Relaxed structures: Cd3Zn3S5Te

In Cd3Zn3S5Te, one Zn atom in 9 (site 1 of 3) was replaced by Al or Ga. All runs used one cell of 36 atoms, in which the atoms and the lattice relaxed.

Cd3Zn3S5Te (P3m1), relaxed in PBEsol (Quantum ESPRESSO):
{"group": "P3m1", "cell": {"a": 3.996, "c": 20.083}, "sites": [["Cd", "1a", 0, 0, 0.5134], ["Cd", "1b", "1/3", "2/3", 0.3025], ["Cd", "1b", "1/3", "2/3", 0.6858], ["S", "1a", 0, 0, 0.8807], ["S", "1b", "1/3", "2/3", 0.179], ["S", "1b", "1/3", "2/3", 0.5609], ["S", "1c", "2/3", "1/3", 0.0303], ["S", "1c", "2/3", "1/3", 0.7328], ["Te", "1a", 0, 0, 0.3748], ["Zn", "1a", 0, 0, 0.9963], ["Zn", "1c", "2/3", "1/3", 0.1456], ["Zn", "1c", "2/3", "1/3", 0.8479]]}

Al substituting for Zn (site 1 of 3) in Cd3Zn3S5Te (P3m1), 1 in 9, relaxed in PBEsol (Quantum ESPRESSO):
{"group": "P31m", "cell": {"a": 6.973, "c": 20.057}, "sites": [["Al", "1a", 0, 0, 0.1454], ["Cd", "3c", 0, 0.3333, 0.5143], ["Cd", "3c", 0, 0.6664, 0.6859], ["Cd", "3c", 0, 0.671, 0.3048], ["S", "1a", 0, 0, 0.0314], ["S", "1a", 0, 0, 0.7322], ["S", "2b", "1/3", "2/3", 0.0296], ["S", "2b", "1/3", "2/3", 0.7325], ["S", "3c", 0, 0.3324, 0.8805], ["S", "3c", 0, 0.6667, 0.5608], ["S", "3c", 0, 0.6768, 0.1783], ["Te", "3c", 0, 0.3366, 0.3748], ["Zn", "1a", 0, 0, 0.8468], ["Zn", "2b", "1/3", "2/3", 0.1452], ["Zn", "2b", "1/3", "2/3", 0.8473], ["Zn", "3c", 0, 0.3391, 0.9955]]}

Ga substituting for Zn (site 1 of 3) in Cd3Zn3S5Te (P3m1), 1 in 9, relaxed in PBEsol (Quantum ESPRESSO):
{"group": "P31m", "cell": {"a": 6.982, "c": 20.005}, "sites": [["Cd", "3c", 0, 0.3332, 0.5142], ["Cd", "3c", 0, 0.6667, 0.3045], ["Cd", "3c", 0, 0.6667, 0.686], ["Ga", "1a", 0, 0, 0.1476], ["S", "1a", 0, 0, 0.0293], ["S", "1a", 0, 0, 0.7321], ["S", "2b", "1/3", "2/3", 0.0296], ["S", "2b", "1/3", "2/3", 0.7319], ["S", "3c", 0, 0.3332, 0.88], ["S", "3c", 0, 0.6606, 0.1792], ["S", "3c", 0, 0.6666, 0.5606], ["Te", "3c", 0, 0.3334, 0.3748], ["Zn", "1a", 0, 0, 0.8474], ["Zn", "2b", "1/3", "2/3", 0.1458], ["Zn", "2b", "1/3", "2/3", 0.8472], ["Zn", "3c", 0, 0.3377, 0.9956]]}
